Relaxed structures: CsVSe3

One point defect at a time was put into CsVSe3: Se vacancy (next to 2 V); Cs vacancy; V interstitial. The perfect cell has 40 atoms. Its lattice was held, and the atoms relaxed.

CsVSe3 (C2221), relaxed in r2SCAN:
{"group": "C222_1", "cell": {"a": 7.651, "b": 13.315, "c": 5.75}, "sites": [["Cs", "4b", 0, 0.1742, 0.25], ["Se", "4b", 0, 0.3531, 0.75], ["Se", "8c", 0.2305, 0.4272, 0.2736], ["V", "4a", 0.0518, 0.5, 0]]}

CsVSe3 (C2221), relaxed in PBEsol:
{"group": "C222_1", "cell": {"a": 7.434, "b": 13.033, "c": 5.64}, "sites": [["Cs", "4b", 0, 0.1775, 0.25], ["Se", "4b", 0, 0.35, 0.75], ["Se", "8c", 0.236, 0.4274, 0.2821], ["V", "4a", 0.0534, 0.5, 0]]}

A neutral Se vacancy (next to 2 V) in CsVSe3 (C2221), 40-atom cell, relaxed in r2SCAN:
39
Lattice="-7.6506 0 -5.7498 7.6506 0 -5.7498 0 -13.3148 5.7498" pbc="T T T"
V 3.732 -0.296 -8.292
Se -3.735 -2.145 -7.364
Se 1.759 -5.679 -7.327
Se 0 -8.614 -7.187
Cs 0 -2.202 -7.187
Se -1.759 -5.679 -7.047
Se 3.735 -2.145 -7.01
V -3.732 -0.296 -6.083
V 0.393 -6.655 -5.754
Se -1.772 -7.613 -4.447
Cs -0.077 -11.055 -4.325
Se 0.022 -4.702 -4.316
Cs 3.825 -4.487 -4.312
Cs -3.825 -4.29 -4.312
Se 2.043 -0.94 -4.313
Se 5.607 -0.94 -4.312
Se -5.455 -0.748 -4.334
Se -2.195 -0.748 -4.291
Se 1.751 -7.67 -4.189
V -0.389 -6.662 -2.875
V 7.257 -6.655 -2.871
Se 1.759 -5.677 -1.56
Se 5.506 -12.367 -1.532
Se 2.101 -12.294 -1.473
Cs 3.833 -8.949 -1.46
Se -2.101 -12.294 -1.402
Cs -3.833 -8.949 -1.415
Se 0 -8.614 -1.437
Cs 0 -2.207 -1.437
Se -5.506 -12.367 -1.343
Se -1.759 -5.677 -1.315
V 0.389 -6.662 0.001
V 3.853 -13.238 0.193
Se -1.751 -7.67 1.314
Se 3.825 -11.183 1.437
Se -0.022 -4.702 1.441
Cs 0.077 -11.055 1.45
Se 1.772 -7.613 1.572
V 3.797 -13.238 2.682

A neutral Se vacancy (next to 2 V) in CsVSe3 (C2221), 40-atom cell, relaxed in PBEsol:
39
Lattice="-7.4341 0 -5.6402 7.4341 0 -5.6402 0 -13.0328 5.6402" pbc="T T T"
V 3.544 -0.301 -8.184
Se 1.749 -5.553 -7.232
Se -3.579 -2.117 -7.245
Se 0 -8.467 -7.05
Cs 0 -2.2 -7.05
Se -1.749 -5.553 -6.868
Se 3.579 -2.117 -6.856
V -3.544 -0.301 -5.917
V 0.39 -6.507 -5.643
Se -1.761 -7.449 -4.411
Se 1.937 -0.912 -4.289
Se -5.379 -0.82 -4.292
Cs -0.087 -10.797 -4.239
Se 0.021 -4.557 -4.23
Cs 3.717 -4.358 -4.23
Cs -3.717 -4.192 -4.23
Se 5.497 -0.912 -4.171
Se -2.055 -0.82 -4.169
Se 1.734 -7.505 -4.062
V -0.388 -6.519 -2.821
V 7.044 -6.507 -2.817
Se 5.371 -12.068 -1.558
Se 1.746 -5.55 -1.577
Se -1.995 -12.01 -1.4
Se 1.995 -12.01 -1.42
Cs -3.725 -8.791 -1.383
Cs 3.725 -8.791 -1.437
Se 0 -8.47 -1.41
Cs 0 -2.166 -1.41
Se -5.371 -12.068 -1.262
Se -1.746 -5.55 -1.243
V 0.388 -6.519 0.001
V 3.856 -12.948 0.141
Se -1.734 -7.505 1.242
Se 3.717 -10.914 1.41
Cs 0.087 -10.797 1.419
Se -0.021 -4.557 1.41
Se 1.761 -7.449 1.591
V 3.578 -12.948 2.679

A neutral Cs vacancy in CsVSe3 (C2221), 40-atom cell, relaxed in r2SCAN:
39
Lattice="-7.6506 0 -5.7498 7.6506 0 -5.7498 0 -13.3148 5.7498" pbc="T T T"
Se 1.759 -5.707 -7.375
Se 0 -8.617 -7.187
Cs 0 -2.354 -7.187
Se -3.821 -1.944 -7.164
Se 3.821 -1.944 -7.211
Se -1.759 -5.707 -6.999
V 0.41 -6.649 -5.759
V 4.209 -0.011 -5.754
Se -1.742 -7.599 -4.468
Se -5.575 -0.948 -4.468
Se 2.068 -0.979 -4.449
Cs 0 -10.984 -4.316
Se 0.024 -4.714 -4.318
Cs 3.825 -4.35 -4.312
Se 1.78 -7.625 -4.175
Se 5.583 -0.979 -4.175
Se -2.075 -0.948 -4.156
V 3.424 -13.305 -2.88
V -0.372 -6.665 -2.876
V 7.24 -6.649 -2.866
V 3.441 -0.011 -2.87
Se 5.58 -12.352 -1.584
Se -2.057 -12.346 -1.583
Se 1.755 -5.708 -1.569
Cs -3.817 -8.952 -1.456
Cs 3.817 -8.952 -1.419
Se 0 -8.629 -1.437
Cs 0 -2.365 -1.437
Se -5.58 -12.352 -1.291
Se 2.057 -12.346 -1.292
Se -1.755 -5.708 -1.306
V -3.424 -13.305 0.005
V 0.372 -6.665 0.001
Se -1.78 -7.625 1.3
Se 3.825 -11.366 1.437
Se -3.825 -11.343 1.437
Cs 0 -10.984 1.441
Se -0.024 -4.714 1.443
Se 1.742 -7.599 1.593

A neutral Cs vacancy in CsVSe3 (C2221), 40-atom cell, relaxed in PBEsol:
39
Lattice="-7.4341 0 -5.6402 7.4341 0 -5.6402 0 -13.0328 5.6402" pbc="T T T"
Se 1.755 -5.585 -7.294
Se 0 -8.462 -7.05
Cs 0 -2.347 -7.05
Se 3.713 -1.944 -7.088
Se -3.713 -1.944 -7.013
Se -1.755 -5.585 -6.806
V 0.423 -6.506 -5.651
V 4.102 -0.017 -5.646
Se -1.737 -7.421 -4.437
Se 1.97 -0.963 -4.413
Se -5.462 -0.921 -4.441
Cs -0.002 -10.7 -4.236
Se 0.02 -4.574 -4.238
Cs 3.717 -4.213 -4.23
Se 1.776 -7.456 -4.045
Se 5.464 -0.963 -4.048
Se -1.973 -0.921 -4.019
V 3.306 -13.023 -2.826
V -0.378 -6.516 -2.822
V 7.011 -6.506 -2.81
V 3.333 -0.017 -2.815
Se -1.956 -12.094 -1.608
Se 5.462 -12.099 -1.606
Se 1.752 -5.584 -1.584
Cs -3.707 -8.812 -1.426
Cs 3.707 -8.812 -1.395
Se 0 -8.474 -1.41
Cs 0 -2.361 -1.41
Se -5.462 -12.099 -1.215
Se 1.956 -12.094 -1.212
Se -1.752 -5.584 -1.236
V -3.306 -13.023 0.005
V 0.378 -6.516 0.002
Se -1.776 -7.456 1.225
Se -3.717 -11.068 1.41
Se 3.717 -11.096 1.41
Cs 0.002 -10.7 1.415
Se -0.02 -4.574 1.418
Se 1.737 -7.421 1.617

A neutral V interstitial in CsVSe3 (C2221), 40-atom cell, spin-polarized, relaxed in r2SCAN:
41
Lattice="-7.6506 0 -5.7498 7.6506 0 -5.7498 0 -13.3148 5.7498" pbc="T T T"
Se 3.701 -2.468 -7.379
Se 1.754 -5.661 -7.348
Cs -0.198 -2.336 -7.325
Se -3.869 -1.951 -7.203
Se 0.016 -8.626 -7.137
Se -1.736 -5.686 -7.102
V -3.386 -0.013 -5.762
V 0.38 -6.519 -5.718
V 3.155 -1.032 -5.736
Se -1.732 -7.631 -4.484
Cs -3.836 -4.437 -4.504
Se 5.219 -0.859 -4.515
Se -5.54 -0.943 -4.405
Se -0.002 -4.674 -4.277
Se -1.986 -1.134 -4.268
Cs 0.239 -10.962 -4.201
Se 1.76 -7.6 -4.211
Cs 3.874 -4.534 -4.215
Se 1.659 -1.238 -4.069
V -3.897 -0.165 -2.978
V 7.321 -6.788 -2.828
V -0.403 -6.728 -2.844
Se 5.915 -12.082 -1.682
Se -1.973 -12.383 -1.593
Se 1.699 -5.645 -1.59
Cs 3.824 -8.777 -1.541
Se 0.01 -8.617 -1.423
Se -5.538 -12.204 -1.299
Cs -3.854 -8.856 -1.269
Se -1.802 -5.709 -1.338
Cs -0.127 -2.302 -1.259
Se 2.346 -12.42 -1.19
V 4.452 -12.275 -0.006
V 0.376 -6.591 0.045
Cs 0.132 -11.01 1.301
Se -1.699 -7.691 1.305
Se -3.679 -11.389 1.443
Se 1.802 -7.624 1.531
Se -0.006 -4.711 1.464
Se 3.973 -10.831 1.648
V 3.541 -13.195 2.969

A neutral V interstitial in CsVSe3 (C2221), 40-atom cell, spin-polarized, relaxed in PBEsol (doubtful):
41
Lattice="-7.4341 0 -5.6402 7.4341 0 -5.6402 0 -13.0328 5.6402" pbc="T T T"
Se 3.632 -2.408 -7.301
Se 1.763 -5.523 -7.233
Cs -0.189 -2.324 -7.168
Se -3.791 -1.982 -7.125
Se 0.017 -8.477 -7
Se -1.725 -5.558 -6.922
V 0.391 -6.422 -5.64
V 3.096 -1.01 -5.633
V -3.473 -0.123 -5.647
Se -1.746 -7.482 -4.422
Cs -3.761 -4.36 -4.422
Se 5.139 -0.873 -4.382
Se -0.016 -4.534 -4.207
Cs 3.751 -4.432 -4.165
Se -1.898 -1.168 -4.188
Se -5.438 -0.907 -4.245
Cs 0.19 -10.681 -4.087
Se 1.736 -7.445 -4.073
Se 1.584 -1.125 -3.963
V -3.653 -0.053 -3.012
V 7.09 -6.606 -2.806
V -0.421 -6.535 -2.82
V -3.945 -12.887 -2.698
Se 5.856 -11.877 -1.674
Se 1.7 -5.514 -1.587
Se -1.921 -12.139 -1.497
Cs 3.729 -8.607 -1.484
Se -0.005 -8.459 -1.408
Cs -3.761 -8.651 -1.255
Se -1.787 -5.563 -1.255
Se 2.288 -12.144 -1.236
Se -5.419 -11.946 -1.223
Cs -0.108 -2.305 -1.22
V 4.366 -12.031 -0.01
V 0.38 -6.486 0.012
Cs 0.142 -10.72 1.242
Se -1.713 -7.537 1.256
Se -3.582 -11.085 1.411
Se -0.003 -4.58 1.437
Se 1.783 -7.48 1.546
Se 3.836 -10.616 1.66
